Relaxed structures: Cd2Zn2S3Te

In Cd2Zn2S3Te, every Cd atom was replaced by Mg or Pb. Each began in the structure of Cd2Zn2S3Te, and the atoms and the lattice relaxed within its symmetry.

Cd2Zn2S3Te (R3m), relaxed in LDA (VASP):
{"group": "R3m", "cell": {"a": 3.998, "c": 40.221}, "sites": [["Cd", "3a", 0, 0, 0.0085], ["Cd", "3a", 0, 0, 0.2387], ["S", "3a", 0, 0, 0.1774], ["S", "3a", 0, 0, 0.4375], ["S", "3a", 0, 0, 0.698], ["Te", "3a", 0, 0, 0.9402], ["Zn", "3a", 0, 0, 0.4947], ["Zn", "3a", 0, 0, 0.7549]]}

Cd2Zn2S3Te (R3m), relaxed in SOGGA (VASP):
{"group": "R3m", "cell": {"a": 4.023, "c": 40.485}, "sites": [["Cd", "3a", 0, 0, 0.0086], ["Cd", "3a", 0, 0, 0.2387], ["S", "3a", 0, 0, 0.1774], ["S", "3a", 0, 0, 0.4375], ["S", "3a", 0, 0, 0.698], ["Te", "3a", 0, 0, 0.9402], ["Zn", "3a", 0, 0, 0.4947], ["Zn", "3a", 0, 0, 0.755]]}

Mg2Zn2S3Te (R3m), relaxed in LDA (VASP):
{"group": "R3m", "cell": {"a": 3.953, "c": 39.685}, "sites": [["Mg", "3a", 0, 0, 0.7601], ["Mg", "3a", 0, 0, 0.991], ["S", "3a", 0, 0, 0.3042], ["S", "3a", 0, 0, 0.5627], ["S", "3a", 0, 0, 0.8212], ["Te", "3a", 0, 0, 0.0598], ["Zn", "3a", 0, 0, 0.2462], ["Zn", "3a", 0, 0, 0.5048]]}

Mg2Zn2S3Te (R3m), relaxed in SOGGA (VASP):
{"group": "R3m", "cell": {"a": 3.979, "c": 39.974}, "sites": [["Mg", "3a", 0, 0, 0.7603], ["Mg", "3a", 0, 0, 0.9909], ["S", "3a", 0, 0, 0.3041], ["S", "3a", 0, 0, 0.5627], ["S", "3a", 0, 0, 0.8213], ["Te", "3a", 0, 0, 0.0598], ["Zn", "3a", 0, 0, 0.2462], ["Zn", "3a", 0, 0, 0.5048]]}

Pb2Zn2S3Te (R3m), unstable to distortion according to a learned potential, relaxed in r2SCAN (our DFT code):
{"group": "R3m", "cell": {"a": 3.986, "c": 48.698}, "sites": [["Pb", "3a", 0, 0, 0.7652], ["Pb", "3a", 0, 0, 0.9871], ["S", "3a", 0, 0, 0.2906], ["S", "3a", 0, 0, 0.5625], ["S", "3a", 0, 0, 0.8334], ["Te", "3a", 0, 0, 0.0599], ["Zn", "3a", 0, 0, 0.2396], ["Zn", "3a", 0, 0, 0.5116]]}

Pb2Zn2S3Te (R3m), unstable to distortion according to a learned potential, relaxed in LDA (VASP):
{"group": "R3m", "cell": {"a": 3.882, "c": 47.598}, "sites": [["Pb", "3a", 0, 0, 0.0117], ["Pb", "3a", 0, 0, 0.2332], ["S", "3a", 0, 0, 0.1682], ["S", "3a", 0, 0, 0.4384], ["S", "3a", 0, 0, 0.7097], ["Te", "3a", 0, 0, 0.9406], ["Zn", "3a", 0, 0, 0.4886], ["Zn", "3a", 0, 0, 0.7597]]}

Pb2Zn2S3Te (R3m), unstable to distortion according to a learned potential, relaxed in SOGGA (VASP):
{"group": "R3m", "cell": {"a": 3.904, "c": 47.931}, "sites": [["Pb", "3a", 0, 0, 0.0118], ["Pb", "3a", 0, 0, 0.2333], ["S", "3a", 0, 0, 0.1682], ["S", "3a", 0, 0, 0.4383], ["S", "3a", 0, 0, 0.7095], ["Te", "3a", 0, 0, 0.9406], ["Zn", "3a", 0, 0, 0.4885], ["Zn", "3a", 0, 0, 0.7598]]}

Pb2Zn2S3Te (R3m), held on the lattice of Cd2Zn2S3Te, relaxed in r2SCAN (our DFT code):
{"group": "R3m", "cell": {"a": 4.075, "c": 40.852}, "sites": [["Pb", "3a", 0, 0, 0.0127], ["Pb", "3a", 0, 0, 0.232], ["S", "3a", 0, 0, 0.164], ["S", "3a", 0, 0, 0.4361], ["S", "3a", 0, 0, 0.7085], ["Te", "3a", 0, 0, 0.9409], ["Zn", "3a", 0, 0, 0.4917], ["Zn", "3a", 0, 0, 0.764]]}

Pb2Zn2S3Te (R3m), held on the lattice of Cd2Zn2S3Te, relaxed in PBEsol (our DFT code):
{"group": "R3m", "cell": {"a": 4.038, "c": 40.573}, "sites": [["Pb", "3a", 0, 0, 0.7687], ["Pb", "3a", 0, 0, 0.9877], ["S", "3a", 0, 0, 0.2911], ["S", "3a", 0, 0, 0.5638], ["S", "3a", 0, 0, 0.8367], ["Te", "3a", 0, 0, 0.0592], ["Zn", "3a", 0, 0, 0.2353], ["Zn", "3a", 0, 0, 0.5076]]}

Pb2Zn2S3Te (R3m), held on the lattice of Cd2Zn2S3Te, relaxed in LDA (VASP):
{"group": "R3m", "cell": {"a": 3.998, "c": 40.221}, "sites": [["Pb", "3a", 0, 0, 0.0122], ["Pb", "3a", 0, 0, 0.2309], ["S", "3a", 0, 0, 0.1629], ["S", "3a", 0, 0, 0.4364], ["S", "3a", 0, 0, 0.7091], ["Te", "3a", 0, 0, 0.9408], ["Zn", "3a", 0, 0, 0.4928], ["Zn", "3a", 0, 0, 0.7649]]}

Pb2Zn2S3Te (R3m), held on the lattice of Cd2Zn2S3Te, relaxed in SOGGA (VASP):
{"group": "R3m", "cell": {"a": 4.023, "c": 40.486}, "sites": [["Pb", "3a", 0, 0, 0.0123], ["Pb", "3a", 0, 0, 0.231], ["S", "3a", 0, 0, 0.1629], ["S", "3a", 0, 0, 0.4362], ["S", "3a", 0, 0, 0.7092], ["Te", "3a", 0, 0, 0.9408], ["Zn", "3a", 0, 0, 0.4925], ["Zn", "3a", 0, 0, 0.7651]]}

Pb2Zn2S3Te (R3m), held on the lattice of Cd2Zn2S3Te, relaxed in HSE06 (our DFT code):
{"group": "R3m", "cell": {"a": 4.094, "c": 40.926}, "sites": [["Pb", "3a", 0, 0, 0.0129], ["Pb", "3a", 0, 0, 0.2326], ["S", "3a", 0, 0, 0.1645], ["S", "3a", 0, 0, 0.4358], ["S", "3a", 0, 0, 0.708], ["Te", "3a", 0, 0, 0.9409], ["Zn", "3a", 0, 0, 0.4915], ["Zn", "3a", 0, 0, 0.7638]]}
